Relaxed structures: MgY3Ir3Zn2

Films of MgY3Ir3Zn2 with (010) faces were cut to different thicknesses. Each has the bulk's composition, and bare surfaces. Indices refer to the conventional cell of the ordered crystal (Amm2). On the hexagonal axes of the simpler crystal in which Mg and Zn aren't told apart, (010) is of the type {10-10}. The in-plane lattice was held at the bulk's, and all atoms relaxed.

MgY3Ir3Zn2 (Amm2), relaxed in PBEsol:
{"group": "Amm2", "cell": {"a": 3.949, "b": 12.195, "c": 7.074}, "sites": [["Ir", "2a", 0, 0, 0.6095], ["Ir", "4e", 0.5, 0.1669, 0.1002], ["Mg", "2b", 0.5, 0, 0.36], ["Y", "2a", 0, 0, 0.9999], ["Y", "4d", 0, 0.2091, 0.3962], ["Zn", "4e", 0.5, 0.1239, 0.7202]]}

The (010) surface of MgY3Ir3Zn2 (Amm2), 6.1 Å film, relaxed in r2SCAN:
9
Lattice="7.1199 0 0 0 3.9836 0 0 0 18.1008" pbc="T T F"
Y 0.941 0 6.628
Ir 2.789 1.992 7.065
Zn 5.454 1.992 7.64
Y 3.435 0 9.05
Ir 6.368 0 9.05
Mg 1.003 1.992 9.05
Zn 5.454 1.992 10.46
Ir 2.789 1.992 11.036
Y 0.941 0 11.472

The (010) surface of MgY3Ir3Zn2 (Amm2), 6.1 Å film, relaxed in PBEsol:
9
Lattice="7.0743 0 0 0 3.9489 0 0 0 18.1008" pbc="T T F"
Y 0.937 0 6.646
Ir 2.775 1.974 7.077
Zn 5.408 1.974 7.634
Y 3.421 0 9.05
Ir 6.325 0 9.05
Mg 1 1.974 9.05
Zn 5.408 1.974 10.467
Ir 2.775 1.974 11.023
Y 0.937 0 11.455

The (010) surface of MgY3Ir3Zn2 (Amm2), 12.2 Å film, relaxed in r2SCAN:
18
Lattice="7.1199 0 0 0 3.9836 0 0 0 24.1987" pbc="T T F"
Y 0.982 0 6.595
Ir 2.803 1.992 7.093
Zn 5.446 1.992 7.603
Ir 6.362 0 8.916
Y 3.497 0 9.03
Mg 0.99 1.992 9.05
Zn 5.534 1.992 10.523
Ir 2.846 1.992 11.128
Y 0.713 0 11.566
Y 4.273 0 12.633
Ir 6.406 1.992 13.071
Zn 1.974 1.992 13.676
Mg 4.55 1.992 15.149
Y 7.057 0 15.169
Ir 2.802 0 15.283
Zn 1.886 1.992 16.595
Ir 6.363 1.992 17.106
Y 4.542 0 17.604

The (010) surface of MgY3Ir3Zn2 (Amm2), 12.2 Å film, relaxed in PBEsol:
18
Lattice="7.0743 0 0 0 3.9489 0 0 0 24.1987" pbc="T T F"
Y 0.968 0 6.643
Ir 2.784 1.974 7.131
Zn 5.399 1.974 7.614
Ir 6.317 0 8.942
Y 3.479 0 9.054
Mg 0.991 1.974 9.087
Zn 5.498 1.974 10.534
Ir 2.836 1.974 11.14
Y 0.714 0 11.577
Y 4.251 0 12.622
Ir 6.373 1.974 13.059
Zn 1.961 1.974 13.665
Y 7.016 0 15.145
Mg 4.529 1.974 15.112
Ir 2.78 0 15.256
Zn 1.861 1.974 16.584
Ir 6.321 1.974 17.067
Y 4.505 0 17.555

The (010) surface of MgY3Ir3Zn2 (Amm2), 18.3 Å film, relaxed in r2SCAN:
27
Lattice="7.1199 0 0 0 3.9836 0 0 0 30.2965" pbc="T T F"
Y 0.992 0 6.572
Ir 2.813 1.992 7.067
Zn 5.457 1.992 7.583
Ir 6.373 0 8.9
Y 3.509 0 9.007
Mg 1 1.992 9.023
Zn 5.546 1.992 10.495
Ir 2.856 1.992 11.09
Y 0.708 0 11.541
Y 4.29 0 12.588
Ir 6.389 1.992 13.086
Zn 1.969 1.992 13.629
Ir 2.764 0 15.148
Y 7.102 0 15.148
Mg 4.533 1.992 15.148
Zn 1.969 1.992 16.668
Ir 6.389 1.992 17.21
Y 4.29 0 17.708
Y 0.708 0 18.755
Ir 2.856 1.992 19.207
Zn 5.546 1.992 19.801
Y 3.509 0 21.29
Mg 1 1.992 21.274
Ir 6.373 0 21.397
Zn 5.457 1.992 22.713
Ir 2.813 1.992 23.229
Y 0.992 0 23.724

The (010) surface of MgY3Ir3Zn2 (Amm2), 18.3 Å film, relaxed in PBEsol:
27
Lattice="7.0743 0 0 0 3.9489 0 0 0 30.2965" pbc="T T F"
Y 0.975 0 6.645
Ir 2.792 1.974 7.13
Zn 5.406 1.974 7.618
Ir 6.327 0 8.95
Y 3.489 0 9.054
Mg 0.999 1.974 9.083
Zn 5.507 1.974 10.534
Ir 2.845 1.974 11.124
Y 0.709 0 11.576
Y 4.265 0 12.608
Ir 6.356 1.974 13.097
Zn 1.952 1.974 13.637
Ir 2.745 0 15.148
Y 7.061 0 15.148
Mg 4.519 1.974 15.148
Zn 1.952 1.974 16.66
Ir 6.356 1.974 17.199
Y 4.265 0 17.688
Y 0.709 0 18.721
Ir 2.845 1.974 19.172
Zn 5.507 1.974 19.762
Y 3.489 0 21.242
Mg 0.999 1.974 21.213
Ir 6.327 0 21.346
Zn 5.406 1.974 22.678
Ir 2.792 1.974 23.166
Y 0.975 0 23.651
